Relaxed structures: WO3

In WO3, one W atom in 8 was replaced by V, Nb or Mo. All runs used one cell of 32 atoms, in which the atoms and the lattice relaxed.

V substituting for W in WO3 (P4/ncc), 1 in 8, spin-polarized, relaxed in PBEsol (VASP) (doubtful: the cells may differ in a second way, such as a distortion that only some of them made, so their differences needn't come from the stated change):
32
Lattice="-5.3843 5.3856 -0.0058 -5.3545 -5.3558 -0.0032 5.3759 -0.0167 7.6221" pbc="T T T"
O -2.656 0.028 0.031
O -8.034 0.068 0.02
V -5.357 -2.357 1.697
W -5.324 2.577 1.747
O -6.66 -1.289 1.847
O -4.017 -1.314 1.83
O -4.032 -3.986 1.925
O -1.287 -1.349 1.9
O -3.996 1.329 1.914
O -6.708 1.354 1.938
O -1.296 1.386 1.94
O -4.022 4.021 1.87
W -8.207 0.111 2.021
W -2.469 0.055 2.024
O -5.327 -2.627 3.728
O 0.024 -2.656 3.805
O -2.695 -0.025 3.842
O -2.697 5.33 3.844
W 0.047 2.512 5.492
W -0.17 -2.675 5.613
O -1.219 1.189 5.637
O -1.209 -4.18 5.697
O -1.508 -1.46 5.719
O 1.506 1.437 5.661
O -3.921 1.51 5.725
O -1.462 3.855 5.737
O -4.179 -1.208 5.751
O 1.204 -1.229 5.765
W 2.706 -0.193 5.84
W -2.854 0.052 5.831
O 0.002 -2.676 7.605
O 0.008 2.615 7.574

Nb substituting for W in WO3 (P4/ncc), 1 in 8, relaxed in PBEsol (VASP):
{"group": "I4", "cell": {"a": 7.58, "c": 15.674}, "sites": [["Nb", "2a", 0, 0, 0.3571], ["O", "2a", 0, 0, 0.2413], ["O", "2a", 0, 0, 0.4992], ["O", "2a", 0, 0, 0.7487], ["O", "2a", 0, 0, 0.9976], ["O", "4b", 0, 0.5, 0.004], ["O", "4b", 0, 0.5, 0.2523], ["O", "8c", 0, 0.2498, 0.6263], ["O", "8c", 0, 0.251, 0.1234], ["O", "8c", 0.0001, 0.2492, 0.8762], ["O", "8c", 0.0001, 0.2553, 0.3737], ["W", "2a", 0, 0, 0.1119], ["W", "2a", 0, 0, 0.6115], ["W", "2a", 0, 0, 0.8622], ["W", "4b", 0, 0.5, 0.1392], ["W", "4b", 0, 0.5, 0.3905]]}

Mo substituting for W in WO3 (P4/ncc), 1 in 8, relaxed in PBEsol (VASP) (doubtful: the cells may differ in a second way, such as a distortion that only some of them made, so their differences needn't come from the stated change):
32
Lattice="-5.2961 5.3254 -0.0341 -5.2935 -5.3228 0.0332 5.2955 -0.0495 7.7316" pbc="T T T"
O -7.763 -0.022 0.05
O -2.472 0.007 0.049
Mo -5.091 -2.703 1.702
W -5.429 2.665 1.706
O -4.122 -4.196 1.794
O -3.777 -1.502 1.797
O -4.154 1.163 1.8
O -3.821 3.797 1.799
O -6.812 1.473 2.02
O -6.414 -1.202 2.104
O -1.182 -1.166 2.052
W -7.886 -0.173 2.145
W -2.635 0.158 2.141
O -1.468 1.529 2.067
O -5.086 -2.711 3.832
O -5.134 2.625 3.795
O -2.828 0.005 3.911
O 2.468 -0.026 3.911
W -0.091 2.61 5.546
W -0.093 -2.711 5.589
O -1.478 3.811 5.621
O -1.16 -4.209 5.701
O -1.478 -1.516 5.671
O -1.163 1.111 5.656
O -4.124 -1.224 5.933
O 1.171 -1.229 5.937
O -3.813 1.476 5.939
O 1.482 1.468 5.937
W -2.74 -0.018 6.017
W 2.556 -0.019 6.015
O -0.159 -2.705 7.715
O -0.199 2.621 7.661
